Relaxed structures: LaAuAs

In LaAuAs, one Au atom in 8 was replaced by Ag or Pt. All runs used one cell of 24 atoms, in which the atoms and the lattice relaxed.

LaAuAs (P63/mmc), relaxed in r2SCAN:
{"group": "P6_3/mmc", "cell": {"a": 4.404, "c": 8.549}, "sites": [["As", "2c", "1/3", "2/3", 0.25], ["Au", "2d", "1/3", "2/3", 0.75], ["La", "2a", 0, 0, 0]]}

LaAuAs (P63/mmc), relaxed in HSE06:
{"group": "P6_3/mmc", "cell": {"a": 4.387, "c": 8.558}, "sites": [["As", "2c", "1/3", "2/3", 0.25], ["Au", "2d", "1/3", "2/3", 0.75], ["La", "2a", 0, 0, 0]]}

Ag substituting for Au in LaAuAs (P63/mmc), 1 in 8, relaxed in r2SCAN:
{"group": "P-6m2", "cell": {"a": 8.817, "c": 8.535}, "sites": [["Ag", "1b", 0, 0, 0.5], ["As", "1a", 0, 0, 0], ["As", "1f", "2/3", "1/3", 0.5], ["As", "3j", 0.0008, 0.5004, 0], ["As", "3k", 0.1658, 0.3317, 0.5], ["Au", "1e", "2/3", "1/3", 0], ["Au", "3j", 0.1662, 0.3325, 0], ["Au", "3k", 0.0015, 0.5007, 0.5], ["La", "2h", "1/3", "2/3", 0.2508], ["La", "6n", 0.3394, 0.1697, 0.2495]]}

Ag substituting for Au in LaAuAs (P63/mmc), 1 in 8, relaxed in PBEsol:
{"group": "P-6m2", "cell": {"a": 8.768, "c": 8.312}, "sites": [["Ag", "1a", 0, 0, 0], ["As", "1b", 0, 0, 0.5], ["As", "1e", "2/3", "1/3", 0], ["As", "3j", 0.1656, 0.3313, 0], ["As", "3k", 0.0005, 0.5003, 0.5], ["Au", "1f", "2/3", "1/3", 0.5], ["Au", "3j", 0.0014, 0.5007, 0], ["Au", "3k", 0.1665, 0.3329, 0.5], ["La", "2h", "1/3", "2/3", 0.2493], ["La", "6n", 0.3372, 0.1686, 0.2504]]}

Ag substituting for Au in LaAuAs (P63/mmc), 1 in 8, relaxed in HSE06:
{"group": "P-6m2", "cell": {"a": 8.783, "c": 8.55}, "sites": [["Ag", "1d", "1/3", "2/3", 0.5], ["As", "1b", 0, 0, 0.5], ["As", "1c", "1/3", "2/3", 0], ["As", "3j", 0.3339, 0.167, 0], ["As", "3k", 0.0009, 0.5004, 0.5], ["Au", "1a", 0, 0, 0], ["Au", "3j", 0.0008, 0.5004, 0], ["Au", "3k", 0.3346, 0.1673, 0.5], ["La", "2i", "2/3", "1/3", 0.2508], ["La", "6n", 0.1635, 0.327, 0.2495]]}

Pt substituting for Au in LaAuAs (P63/mmc), 1 in 8, relaxed in r2SCAN:
{"group": "P-6m2", "cell": {"a": 8.79, "c": 8.536}, "sites": [["As", "1b", 0, 0, 0.5], ["As", "1c", "1/3", "2/3", 0], ["As", "3j", 0.3326, 0.1663, 0], ["As", "3k", 0.0062, 0.5031, 0.5], ["Au", "1a", 0, 0, 0], ["Au", "3j", 0.5005, 0.0011, 0], ["Au", "3k", 0.3358, 0.1679, 0.5], ["La", "2i", "2/3", "1/3", 0.252], ["La", "6n", 0.1697, 0.3394, 0.2533], ["Pt", "1d", "1/3", "2/3", 0.5]]}

Pt substituting for Au in LaAuAs (P63/mmc), 1 in 8, relaxed in PBEsol:
{"group": "P-6m2", "cell": {"a": 8.748, "c": 8.31}, "sites": [["As", "1b", 0, 0, 0.5], ["As", "1e", "2/3", "1/3", 0], ["As", "3j", 0.1639, 0.3277, 0], ["As", "3k", 0.5003, 0.0007, 0.5], ["Au", "1f", "2/3", "1/3", 0.5], ["Au", "3j", 0.002, 0.501, 0], ["Au", "3k", 0.1671, 0.3342, 0.5], ["La", "2h", "1/3", "2/3", 0.2481], ["La", "6n", 0.328, 0.164, 0.2469], ["Pt", "1a", 0, 0, 0]]}

Pt substituting for Au in LaAuAs (P63/mmc), 1 in 8, relaxed in HSE06:
{"group": "P-6m2", "cell": {"a": 8.757, "c": 8.546}, "sites": [["As", "1a", 0, 0, 0], ["As", "1f", "2/3", "1/3", 0.5], ["As", "3j", 0.5003, 0.0007, 0], ["As", "3k", 0.1637, 0.3274, 0.5], ["Au", "1e", "2/3", "1/3", 0], ["Au", "3j", 0.1672, 0.3344, 0], ["Au", "3k", 0.0024, 0.5012, 0.5], ["La", "2h", "1/3", "2/3", 0.252], ["La", "6n", 0.327, 0.1635, 0.2533], ["Pt", "1b", 0, 0, 0.5]]}
